V6Fe11B5 (C2/m)

The starting structure is that of Mo6Fe11C5 (C2/m), with Mo replaced by V, and C replaced by B.

VASP relaxed the atoms and the lattice in PBE, with PBE PAW potentials (B, V_pv, Fe_pv), a 520 eV cutoff, Gaussian smearing of 0.1 eV and 5×5×5 k-points along the computed cell's own vectors. The spins are collinear and spin–orbit coupling is left out, so no moment has an orbital part. An atom's moment is the part within a sphere round it, so the atoms' moments needn't add up to the cell's. In a test, such moments on V to Ni lay typically 0.2 to 0.4 μB from measured ordered moments. In a test, a search of spin orders like the one below ended with antiparallel spins for three in four known antiferromagnets, and with parallel ones for seven in eight ferromagnets.

Computing times, on virtual CPUs of a shared Intel Xeon server
Method | k-points | Work | Runs | Total CPU time
PBE (VASP) | 5×5×5 | 1 cell of 22 atoms, relaxed | 5 | 24 h
A total includes any relaxation, mostly from another method's geometry, and further runs for band edges, spin states, other properties or references, whose cells and meshes can differ.

The PBE formation energy is against the pure elements, each relaxed by the same method, and has no fitted corrections. In a test on known compounds, such values lay typically 0.05 eV per atom from measured enthalpies, and over 0.18 in one case of ten. It doesn't show whether the crystal is stable against other compounds.

The crystal is monoclinic, C2/m (No. 12), with a = 10.750 Å, b = 7.497 Å, c = 6.522 Å, β = 120.4°. These and the sites are of the conventional cell, and the computed one has 22 atoms.

Element | Site | Position | Spin moment in PBE (μB)
B | 8j | 0.2913, 0.2441, 0.3040 | −0.04
B | 2a | 0, 0, 0 | −0.03
V | 8j | 0.3868, 0.3011, 0.0572 | −0.17
V | 4i | 0.3865, 0, 0.2745 | −0.32
Fe | 8j | 0.1296, 0.3363, 0.3559 | 0.83
Fe | 4i | 0.7567, 0, 0.1961 | 0.75
Fe | 4i | 0.1535, 0, 0.3376 | 1.92
Fe | 4h | 0, 0.1586, 1/2 | 1.24
Fe | 2b | 0, 1/2, 0 | 1.40

Property | Method and value
Net spin moment of the 22-atom cell | PBE gives 10.67 μB
Formation energy | PBE gives −0.233 eV/atom
Volume | PBE gives 10.31 Å³ per atom

In PBE the state given has antiparallel spins that don't cancel, and no gap or one of under 0.1 eV. Its spins started with sizes of 2.5 μB on V and 3 μB on Fe. The crystal was first relaxed from a start with parallel spins, and two other patterns of signs were then tried at that geometry. The first state is the one given. The nearest other had antiparallel spins that don't cancel, with a net moment of 6.98 μB for this cell, and lay 12 meV per atom of Fe above it. An order that wasn't tried may lie lower. The relaxation kept the symmetry of the atoms and their starting spins. Any distortions of under 0.02 Å were then averaged out.